Relaxed structures: LiZnP

In LiZnP, a fraction x of the P atoms was replaced by As. Every composition used one cell of 12 atoms with 4 of these sites, and the atoms and the lattice relaxed.

Li4Zn4AsP3 (P-43m), relaxed in PBEsol (VASP):
{"group": "P-43m", "cell": {"a": 5.725}, "sites": [["As", "1a", 0, 0, 0], ["Li", "4e", 0.2522, 0.2522, 0.2522], ["P", "3c", 0, 0.5, 0.5], ["Zn", "4e", 0.254, 0.254, 0.746]]}

Li2Zn2AsP (P-4m2), relaxed in PBEsol (VASP):
{"group": "P-4m2", "cell": {"a": 4.083, "c": 5.784}, "sites": [["As", "1a", 0, 0, 0], ["Li", "2g", 0, 0.5, 0.7454], ["P", "1c", 0.5, 0.5, 0.5], ["Zn", "2g", 0, 0.5, 0.258]]}

Li2Zn2AsP (P-4m2), relaxed in LDA (GPAW):
{"group": "P-4m2", "cell": {"a": 4.033, "c": 5.714}, "sites": [["As", "1a", 0, 0, 0], ["Li", "2g", 0, 0.5, 0.7456], ["P", "1c", 0.5, 0.5, 0.5], ["Zn", "2g", 0, 0.5, 0.258]]}

Li4Zn4As3P (P-43m), relaxed in PBEsol (VASP):
{"group": "P-43m", "cell": {"a": 5.83}, "sites": [["As", "3d", 0, 0, 0.5], ["Li", "4e", 0.2524, 0.2524, 0.7476], ["P", "1b", 0.5, 0.5, 0.5], ["Zn", "4e", 0.2541, 0.2541, 0.2541]]}
